Crystal record: Al4Si2SeS (Aem2)

This crystal was derived from Al2SiS (I-42d) by replacing 50% of the S by Se in an ordered pattern, then rearranging the Si and Se atoms into a pattern of space group Aem2.

How was it computed?
The geometry is from HSE06 (VASP, 370 eV cutoff) under symmetry constraints. Values from r2SCAN (VASP) follow a separate relaxation.

Computing times, on virtual CPUs of a shared Intel Xeon server
Method | k-points | One run
HSE06 (VASP) | 3×3×2 | not given
r2SCAN (VASP) | 4×4×3 | not given
r2SCAN+D3(BJ) (GPAW) | 4×4×3 | 4.7 min on 2 CPUs
PBE0 (VASP) | 2×2×2 | not given
One run is the wall time to compute the 16-atom cell from scratch, at fixed geometry with those k-points, plus any analysis of its bands, orbitals and charges, which differs between methods. Semilocal runs correct the energies, forces and stresses of HSE06 (VASP) for a coarse k-mesh, and a single run's time leaves them out.

The formation energy's elemental references include the S8 molecule. The HSE06 k-mesh is coarse, which can put its gap about 0.05 eV off.

Where are the atoms?
{"space_group": "Aem2 (No. 39)", "abc_angstrom": [7.984, 8.012, 11.265], "angles": [90, 90, 90], "sites": [["Al", "8d", 0.7331, 0.0021, 0.3711], ["Al", "4c", 0.0002, 0.25, 0.1344], ["Al", "4c", 0.5034, 0.25, 0.1206], ["Si", "4b", 0.5, 0, 0.0051], ["Se", "4a", 0, 0, 0.498], ["Si", "4c", 0.248, 0.25, 0.7496], ["S", "4c", 0.2451, 0.25, 0.25]]}

What is known of its stability?
At 0 K, the machine-learned potential PET-OMAD-S finds no imaginary vibration in a supercell of 64 atoms. In HSE06 another ordering, of space group C2, lies 33 meV/atom lower.

What does the calculation predict?
Band gap (eV): HSE06 gives 0.84, r2SCAN gives 0.52
Formation energy (eV/atom): HSE06 gives −0.365, r2SCAN gives −0.371
Volume per atom (Å³): HSE06 gives 22.52, r2SCAN gives 22.54

In HSE06 the gap is indirect; the valence edge is mainly Si p and Al p. PBE0 typically makes a semiconductor's gap 0.5 eV too wide. The hybrid PBE0 in the program VASP disagrees on the band gap, giving 1.53 eV. HLE16 in the program VASP disagrees on the band gap, giving 1.21 eV.